Relaxed structures: In2B2PAs3

In In2B2PAs3, a fraction x of the In atoms was replaced by Al. Every composition used one cell of 8 atoms with 2 of these sites, and the atoms and the lattice relaxed.

In2B2PAs3 (Cm), relaxed in HSE06 (VASP):
{"group": "Cm", "cell": {"a": 13.691, "b": 3.735, "c": 6.747, "beta": 115.3}, "sites": [["As", "2a", 0.0215, 0, 0.74], ["As", "2a", 0.2477, 0.5, 0.0497], ["As", "2a", 0.2514, 0, 0.6234], ["B", "2a", 0.0669, 0.5, 0.9181], ["B", "2a", 0.3112, 0, 0.9607], ["In", "2a", 0.0495, 0, 0.3793], ["In", "2a", 0.3218, 0.5, 0.475], ["P", "2a", 0.48, 0, 0.1038]]}

AlInB2PAs3 (Cm), relaxed in r2SCAN (our DFT code):
{"group": "Cm", "cell": {"a": 13.428, "b": 3.708, "c": 6.578, "beta": 114.87}, "sites": [["Al", "2a", 0.321, 0.5, 0.4815], ["As", "2a", 0.013, 0, 0.7303], ["As", "2a", 0.2481, 0.5, 0.0617], ["As", "2a", 0.2586, 0, 0.6157], ["B", "2a", 0.0654, 0.5, 0.9137], ["B", "2a", 0.3116, 0, 0.9629], ["In", "2a", 0.0523, 0, 0.3797], ["P", "2a", 0.4802, 0, 0.1046]]}

AlInB2PAs3 (Cm), relaxed in PBEsol (our DFT code):
{"group": "Cm", "cell": {"a": 13.261, "b": 3.688, "c": 6.554, "beta": 114.33}, "sites": [["Al", "2a", 0.1787, 0, 0.5227], ["As", "2a", 0.2416, 0.5, 0.3842], ["As", "2a", 0.2518, 0, 0.9416], ["As", "2a", 0.487, 0.5, 0.2634], ["B", "2a", 0.1885, 0.5, 0.0382], ["B", "2a", 0.4331, 0, 0.0844], ["In", "2a", 0.4494, 0.5, 0.6196], ["P", "2a", 0.02, 0.5, 0.8959]]}

AlInB2PAs3 (Cm), relaxed in HSE06 (VASP):
{"group": "Cm", "cell": {"a": 13.38, "b": 3.691, "c": 6.57, "beta": 114.88}, "sites": [["Al", "2a", 0.3211, 0.5, 0.481], ["As", "2a", 0.0134, 0, 0.731], ["As", "2a", 0.2481, 0.5, 0.0608], ["As", "2a", 0.2585, 0, 0.6163], ["B", "2a", 0.0655, 0.5, 0.9139], ["B", "2a", 0.3112, 0, 0.9633], ["In", "2a", 0.0521, 0, 0.3795], ["P", "2a", 0.48, 0, 0.1043]]}

Al2B2PAs3 (Cm), relaxed in HSE06 (VASP):
{"group": "Cm", "cell": {"a": 13.314, "b": 3.617, "c": 6.422, "beta": 116.11}, "sites": [["Al", "2a", 0.1808, 0, 0.5184], ["Al", "2a", 0.4482, 0.5, 0.6217], ["As", "2a", 0.2503, 0.5, 0.3917], ["As", "2a", 0.2503, 0, 0.9382], ["As", "2a", 0.4845, 0.5, 0.282], ["B", "2a", 0.1878, 0.5, 0.0333], ["B", "2a", 0.4333, 0, 0.0858], ["P", "2a", 0.0148, 0.5, 0.8788]]}
